Relaxed structures: Sc2RuNi

In Sc2RuNi, one Ni atom in 8 was replaced by Cu or Au. All runs used one cell of 32 atoms, in which the atoms and the lattice relaxed.

Sc2RuNi (P4/mmm), relaxed in N12 (VASP):
{"group": "P4/mmm", "cell": {"a": 3.178, "c": 6.201}, "sites": [["Ni", "1c", 0.5, 0.5, 0], ["Ru", "1d", 0.5, 0.5, 0.5], ["Sc", "2g", 0, 0, 0.252]]}

Sc2RuNi (P4/mmm), relaxed in r2SCAN+SOC (our DFT code):
{"group": "P4/mmm", "cell": {"a": 3.2, "c": 6.229}, "sites": [["Ni", "1c", 0.5, 0.5, 0], ["Ru", "1d", 0.5, 0.5, 0.5], ["Sc", "2g", 0, 0, 0.2513]]}

Cu substituting for Ni in Sc2RuNi (P4/mmm), 1 in 8, relaxed in r2SCAN (our DFT code):
{"group": "I4/mmm", "cell": {"a": 9.068, "c": 12.484}, "sites": [["Cu", "2a", 0, 0, 0], ["Ni", "2b", 0, 0, 0.5], ["Ni", "4c", 0, 0.5, 0], ["Ni", "8h", 0.2494, 0.2494, 0.5], ["Ru", "4d", 0, 0.5, 0.25], ["Ru", "4e", 0, 0, 0.2492], ["Ru", "8f", 0.25, 0.25, 0.25], ["Sc", "16n", 0, 0.2494, 0.3743], ["Sc", "16n", 0, 0.2526, 0.1268]]}

Cu substituting for Ni in Sc2RuNi (P4/mmm), 1 in 8, relaxed in PBEsol (our DFT code):
{"group": "I4/mmm", "cell": {"a": 8.988, "c": 12.394}, "sites": [["Cu", "2a", 0, 0, 0], ["Ni", "2b", 0, 0, 0.5], ["Ni", "4c", 0, 0.5, 0], ["Ni", "8h", 0.2496, 0.2496, 0.5], ["Ru", "4d", 0, 0.5, 0.25], ["Ru", "4e", 0, 0, 0.2492], ["Ru", "8f", 0.25, 0.25, 0.25], ["Sc", "16n", 0, 0.2493, 0.3744], ["Sc", "16n", 0, 0.2525, 0.1267]]}

Cu substituting for Ni in Sc2RuNi (P4/mmm), 1 in 8, relaxed in N12 (VASP):
{"group": "I4/mmm", "cell": {"a": 9.004, "c": 12.437}, "sites": [["Cu", "2a", 0, 0, 0], ["Ni", "2b", 0, 0, 0.5], ["Ni", "4c", 0, 0.5, 0], ["Ni", "8h", 0.2497, 0.2497, 0.5], ["Ru", "4d", 0, 0.5, 0.25], ["Ru", "4e", 0, 0, 0.2491], ["Ru", "8f", 0.25, 0.25, 0.25], ["Sc", "16n", 0, 0.2491, 0.3741], ["Sc", "16n", 0, 0.2529, 0.1273]]}

Cu substituting for Ni in Sc2RuNi (P4/mmm), 1 in 8, relaxed in r2SCAN+SOC (our DFT code):
{"group": "I4/mmm", "cell": {"a": 9.067, "c": 12.485}, "sites": [["Cu", "2a", 0, 0, 0], ["Ni", "2b", 0, 0, 0.5], ["Ni", "4c", 0, 0.5, 0], ["Ni", "8h", 0.2493, 0.2493, 0.5], ["Ru", "4d", 0, 0.5, 0.25], ["Ru", "4e", 0, 0, 0.2492], ["Ru", "8f", 0.25, 0.25, 0.25], ["Sc", "16n", 0, 0.2494, 0.3744], ["Sc", "16n", 0, 0.2526, 0.1267]]}

Cu substituting for Ni in Sc2RuNi (P4/mmm), 1 in 8, relaxed in HSE06 (our DFT code):
{"group": "I4/mmm", "cell": {"a": 9.086, "c": 12.483}, "sites": [["Cu", "2a", 0, 0, 0], ["Ni", "2b", 0, 0, 0.5], ["Ni", "4c", 0, 0.5, 0], ["Ni", "8h", 0.2493, 0.2493, 0.5], ["Ru", "4d", 0, 0.5, 0.25], ["Ru", "4e", 0, 0, 0.2493], ["Ru", "8f", 0.25, 0.25, 0.25], ["Sc", "16n", 0, 0.2494, 0.3731], ["Sc", "16n", 0, 0.2531, 0.1283]]}

Au substituting for Ni in Sc2RuNi (P4/mmm), 1 in 8, relaxed in r2SCAN (our DFT code):
{"group": "I4/mmm", "cell": {"a": 9.096, "c": 12.523}, "sites": [["Au", "2a", 0, 0, 0], ["Ni", "2b", 0, 0, 0.5], ["Ni", "4c", 0, 0.5, 0], ["Ni", "8h", 0.2488, 0.2488, 0.5], ["Ru", "4d", 0, 0.5, 0.25], ["Ru", "4e", 0, 0, 0.2508], ["Ru", "8f", 0.25, 0.25, 0.25], ["Sc", "16n", 0, 0.2487, 0.3748], ["Sc", "16n", 0, 0.2556, 0.1286]]}

Au substituting for Ni in Sc2RuNi (P4/mmm), 1 in 8, relaxed in PBEsol (our DFT code):
{"group": "I4/mmm", "cell": {"a": 9.017, "c": 12.43}, "sites": [["Au", "2a", 0, 0, 0], ["Ni", "2b", 0, 0, 0.5], ["Ni", "4c", 0, 0.5, 0], ["Ni", "8h", 0.2493, 0.2493, 0.5], ["Ru", "4d", 0, 0.5, 0.25], ["Ru", "4e", 0, 0, 0.2506], ["Ru", "8f", 0.25, 0.25, 0.25], ["Sc", "16n", 0, 0.2486, 0.375], ["Sc", "16n", 0, 0.2557, 0.1284]]}

Au substituting for Ni in Sc2RuNi (P4/mmm), 1 in 8, relaxed in N12 (VASP):
{"group": "I4/mmm", "cell": {"a": 9.032, "c": 12.468}, "sites": [["Au", "2a", 0, 0, 0], ["Ni", "2b", 0, 0, 0.5], ["Ni", "4c", 0, 0.5, 0], ["Ni", "8h", 0.2497, 0.2497, 0.5], ["Ru", "4d", 0, 0.5, 0.25], ["Ru", "4e", 0, 0, 0.2505], ["Ru", "8f", 0.25, 0.25, 0.25], ["Sc", "16n", 0, 0.2485, 0.3747], ["Sc", "16n", 0, 0.2558, 0.129]]}

Au substituting for Ni in Sc2RuNi (P4/mmm), 1 in 8, relaxed in r2SCAN+SOC (our DFT code):
{"group": "I4/mmm", "cell": {"a": 9.095, "c": 12.518}, "sites": [["Au", "2a", 0, 0, 0], ["Ni", "2b", 0, 0, 0.5], ["Ni", "4c", 0, 0.5, 0], ["Ni", "8h", 0.2489, 0.2489, 0.5], ["Ru", "4d", 0, 0.5, 0.25], ["Ru", "4e", 0, 0, 0.2508], ["Ru", "8f", 0.25, 0.25, 0.25], ["Sc", "16n", 0, 0.2488, 0.3748], ["Sc", "16n", 0, 0.2554, 0.1284]]}

Au substituting for Ni in Sc2RuNi (P4/mmm), 1 in 8, relaxed in HSE06 (our DFT code):
{"group": "I4/mmm", "cell": {"a": 9.111, "c": 12.512}, "sites": [["Au", "2a", 0, 0, 0], ["Ni", "2b", 0, 0, 0.5], ["Ni", "4c", 0, 0.5, 0], ["Ni", "8h", 0.2493, 0.2493, 0.5], ["Ru", "4d", 0, 0.5, 0.25], ["Ru", "4e", 0, 0, 0.2506], ["Ru", "8f", 0.25, 0.25, 0.25], ["Sc", "16n", 0, 0.2487, 0.3735], ["Sc", "16n", 0, 0.2555, 0.1297]]}
